Relaxed structures: HgO

One point defect at a time was put into HgO: O vacancy; Hg vacancy; H interstitial. The perfect cell has 36 atoms. Its lattice was held, and the atoms relaxed.

HgO (C2/c), relaxed in rVV10:
{"group": "C2/c", "cell": {"a": 6.448, "b": 3.598, "c": 6.681, "beta": 118.07}, "sites": [["Hg", "4c", 0.25, 0.25, 0], ["O", "4e", 0, 0.4126, 0.25]]}

A neutral O vacancy in HgO (C2/c), 36-atom cell, relaxed in r2SCAN+D3(BJ):
35
Lattice="6.433 1.762 5.7082 -6.3192 -1.762 5.8905 -3.188 -8.8099 0.0456" pbc="T T T"
O -0.856 -1.162 1.363
O -0.789 -4.729 1.547
Hg -4.796 -8.805 2.889
Hg -1.561 -7.076 2.883
Hg -4.796 -5.279 3.025
Hg -1.603 -3.559 2.999
Hg 1.462 -1.75 3.177
O 0.851 -7.664 4.208
O -5.479 -7.646 4.404
O -2.289 -5.913 4.382
O 0.872 -4.213 4.383
O -2.397 -2.372 4.44
O -5.563 -4.122 4.509
Hg 0.206 -1.748 5.464
Hg 3.313 0 5.668
Hg -6.313 -8.819 5.843
Hg -3.119 -7.049 5.837
Hg 3.228 -3.536 5.833
Hg 0.042 -5.314 5.863
Hg -6.313 -5.301 5.986
Hg -3.163 -3.484 5.97
O -0.573 -2.826 7.12
O 2.507 -1.153 7.134
O -3.963 -1.187 7.234
O -3.923 -8.235 7.259
O -0.775 -6.437 7.346
O 2.442 -4.711 7.293
O -3.957 -4.581 7.466
Hg -1.435 -1.746 8.582
Hg 1.713 -0.002 8.606
Hg -4.686 -7.092 8.764
Hg -1.574 -5.237 8.78
O -2.253 -7.641 10.121
O -2.325 -4.09 10.277
Hg 0.123 -0.002 11.527

A neutral O vacancy in HgO (C2/c), 36-atom cell, relaxed in rVV10:
35
Lattice="6.4779 1.7991 5.7735 -6.4155 -1.7987 6.0165 -3.2234 -8.9942 0.0605" pbc="T T T"
O -0.86 -1.194 1.408
O -0.808 -4.84 1.566
Hg -1.59 -7.238 2.942
Hg -4.869 -8.982 2.961
Hg -1.641 -3.64 3.046
Hg -4.856 -5.39 3.091
Hg 1.465 -1.776 3.211
O 0.855 -7.806 4.279
O 0.853 -4.272 4.449
O -5.562 -7.789 4.506
O -2.329 -6.04 4.471
O -2.444 -2.415 4.513
O -5.635 -4.197 4.605
Hg 0.179 -1.778 5.566
Hg 3.331 0.009 5.749
Hg 3.244 -3.613 5.912
Hg -6.409 -9.003 5.971
Hg -3.181 -7.206 5.953
Hg 0.01 -5.413 5.955
Hg -6.405 -5.41 6.109
Hg -3.222 -3.565 6.074
O 2.477 -1.177 7.223
O -0.615 -2.911 7.254
O -4.008 -8.418 7.408
O 2.444 -4.824 7.4
O -4.035 -1.23 7.371
O -0.814 -6.578 7.468
O -4.033 -4.7 7.595
Hg -1.484 -1.785 8.738
Hg 1.686 0.003 8.739
Hg -4.783 -7.229 8.935
Hg -1.637 -5.342 8.926
O -2.323 -7.789 10.303
O -2.401 -4.163 10.455
Hg 0.08 -0.003 11.726

A neutral Hg vacancy in HgO (C2/c), 36-atom cell, relaxed in r2SCAN+D3(BJ):
{"group": "P-1", "cell": {"a": 8.779, "b": 8.817, "c": 9.369, "alpha": 64.21, "beta": 64.22, "gamma": 82.48}, "sites": [["Hg", "1b", 0, 0, 0.5], ["Hg", "2i", 0.1066, 0.0888, 0.083], ["Hg", "2i", 0.1126, 0.5996, 0.5722], ["Hg", "2i", 0.215, 0.7224, 0.104], ["Hg", "2i", 0.2276, 0.2185, 0.6118], ["Hg", "2i", 0.3334, 0.3365, 0.1634], ["Hg", "2i", 0.3335, 0.8325, 0.6639], ["Hg", "2i", 0.4419, 0.4439, 0.726], ["Hg", "2i", 0.4484, 0.9459, 0.219], ["O", "2i", 0.0211, 0.1844, 0.2659], ["O", "2i", 0.0943, 0.8329, 0.3949], ["O", "2i", 0.134, 0.3665, 0.7425], ["O", "2i", 0.1967, 0.959, 0.9307], ["O", "2i", 0.2323, 0.4936, 0.284], ["O", "2i", 0.3138, 0.0641, 0.487], ["O", "2i", 0.3588, 0.6066, 0.8405], ["O", "2i", 0.4301, 0.1779, 0.0432], ["O", "2i", 0.4654, 0.7138, 0.3949]]}

A neutral Hg vacancy in HgO (C2/c), 36-atom cell, relaxed in rVV10:
{"group": "P-1", "cell": {"a": 8.862, "b": 8.977, "c": 9.555, "alpha": 64.28, "beta": 64.3, "gamma": 82.74}, "sites": [["Hg", "1b", 0, 0, 0.5], ["Hg", "2i", 0.1056, 0.0928, 0.0808], ["Hg", "2i", 0.1133, 0.6002, 0.5704], ["Hg", "2i", 0.2139, 0.7229, 0.1049], ["Hg", "2i", 0.2279, 0.2186, 0.6113], ["Hg", "2i", 0.3325, 0.3367, 0.1637], ["Hg", "2i", 0.333, 0.8318, 0.6649], ["Hg", "2i", 0.4414, 0.4433, 0.727], ["Hg", "2i", 0.4478, 0.946, 0.219], ["O", "2i", 0.0211, 0.188, 0.265], ["O", "2i", 0.0952, 0.8337, 0.3914], ["O", "2i", 0.1342, 0.3667, 0.7426], ["O", "2i", 0.1967, 0.9601, 0.93], ["O", "2i", 0.2307, 0.4936, 0.2859], ["O", "2i", 0.3144, 0.0638, 0.4862], ["O", "2i", 0.3608, 0.6065, 0.8419], ["O", "2i", 0.4305, 0.1785, 0.0417], ["O", "2i", 0.4647, 0.7135, 0.3959]]}

A neutral H interstitial in HgO (C2/c), 36-atom cell, relaxed in r2SCAN+D3(BJ):
37
Lattice="6.433 1.762 5.7082 -6.3192 -1.762 5.8905 -3.188 -8.8099 0.0456" pbc="T T T"
Hg -2.99 -8.729 0.3
O -0.745 -4.681 1.498
O -0.82 -1.159 1.528
Hg -1.567 -3.487 2.937
Hg 1.671 -1.73 2.884
Hg -4.786 -8.781 3.047
Hg -1.637 -6.954 3.002
O 4.008 1.043 4.312
O 0.821 -4.059 4.387
O -2.381 -2.291 4.378
O 0.998 -0.506 4.39
O -5.524 -7.564 4.507
O -2.423 -5.795 4.483
H 1.638 -7.422 4.761
Hg 0.069 -1.759 5.726
Hg -3.161 -3.522 5.815
Hg 3.235 -3.5 5.769
Hg -3.156 -7.047 5.932
Hg 0.043 -5.259 5.859
Hg -6.385 -5.232 5.883
Hg 3.144 -0.09 5.904
Hg -6.287 -8.745 5.994
O -0.783 -3.058 7.066
O -0.691 -6.529 7.294
O -3.982 -4.708 7.265
O 2.513 -4.699 7.268
O -3.915 -8.253 7.415
O 2.315 -1.262 7.366
O -3.904 -1.115 7.436
Hg -1.54 -1.901 8.589
Hg -1.512 -5.334 8.749
Hg 1.625 -3.502 8.681
Hg -4.721 -6.986 8.796
Hg 1.629 0.001 8.832
O 0.675 -2.287 10.042
O -2.33 -4.081 10.155
O -2.198 -7.548 10.37

A neutral H interstitial in HgO (C2/c), 36-atom cell, relaxed in rVV10:
37
Lattice="6.4779 1.7991 5.7735 -6.4155 -1.7987 6.0165 -3.2234 -8.9942 0.0605" pbc="T T T"
Hg -3.012 -8.932 0.318
O -0.765 -4.796 1.525
O -0.852 -1.206 1.544
Hg 1.677 -1.768 2.932
Hg -1.596 -3.565 2.994
Hg -4.858 -8.972 3.108
Hg -1.668 -7.102 3.05
O 4.014 1.112 4.368
O 0.815 -4.129 4.455
O -2.422 -2.331 4.463
O 0.984 -0.508 4.465
O -5.599 -7.714 4.597
O -2.47 -5.906 4.556
H 1.618 -7.536 4.839
Hg 0.039 -1.792 5.833
Hg -3.216 -3.597 5.929
Hg 3.242 -3.581 5.85
Hg -3.213 -7.193 6.039
Hg 0.011 -5.361 5.955
Hg -6.48 -5.346 6.01
Hg 3.16 -0.083 5.988
Hg -6.374 -8.93 6.117
O -0.824 -3.125 7.205
O -0.742 -6.67 7.414
O -4.068 -4.814 7.401
O 2.499 -4.818 7.373
O 2.318 -1.304 7.47
O -3.984 -8.431 7.557
O -3.96 -1.153 7.58
Hg 1.606 -3.582 8.819
Hg -1.596 -1.925 8.755
Hg -1.571 -5.445 8.903
Hg -4.81 -7.128 8.961
Hg 1.608 -0.008 8.962
O 0.635 -2.328 10.202
O -2.402 -4.159 10.338
O -2.267 -7.712 10.55
